Crystal record: TaAu2 (Cmmm)

TaAu2 was derived from TaRh2 (Cmmm) by replacing Rh by Au.

Method
We optimised the atoms and lattice with plane-wave r2SCAN in VASP, keeping the symmetry. We then ran v2-sregTM (VASP) on the result. For comparison we relaxed it with PBEsol (VASP) and the machine-learned potential SevenNet-0.

Computing times, on virtual CPUs of a shared Intel Xeon server
Method | k-points | One run
r2SCAN (VASP) | 11×11×11 | not given
r2SCAN (GPAW) | 11×11×11 | 6.7 min on 8 CPUs
PBEsol (VASP) | 11×11×11 | not given
v2-sregTM (VASP) | 11×11×11 | not given
revTPSS (VASP) | 11×11×11 | not given
SevenNet-0 | n/a | under 1 s on 1 CPU
One run is the wall time to compute the 6-atom cell from scratch, at fixed geometry with those k-points, plus any analysis of its bands, orbitals and charges, which differs between methods.

v2-sregTM is a simplified and regularised form of Tao and Mo's meta-GGA. The density of states is a broadened average over interpolated bands, and can be 20% or more from the value at the Fermi level itself.

Structure
data_TaAu2
_symmetry_space_group_name_H-M 'Cmmm'
_symmetry_Int_Tables_number 65
_cell_length_a 4.066
_cell_length_b 12.53
_cell_length_c 4.148
_cell_angle_alpha 90
_cell_angle_beta 90
_cell_angle_gamma 90
loop_
_atom_site_label
_atom_site_fract_x
_atom_site_fract_y
_atom_site_fract_z
Au1 0 0 0
Au2 0 0.5 0.5
Au3 0 0.1708 0.5
Ta1 0 0.3281 0

Stability
At 0 K, SevenNet-0 finds no imaginary vibration in a supercell of 48 atoms. In r2SCAN it is unstable against its elements.

Properties
Formation energy (eV/atom): r2SCAN gives 0.115, PBEsol gives 0.078, SevenNet-0 gives −0.070
Volume per atom (Å³): r2SCAN gives 17.61, PBEsol gives 17.16, SevenNet-0 gives 17.89
Bulk modulus (GPa): SevenNet-0 gives 172
Density of states at E_F (states/eV per atom): r2SCAN gives 0.91, PBEsol gives 1.00, v2-sregTM gives 1.00

It has no band gap in r2SCAN, and the states at the Fermi level are mainly Ta d and Au d.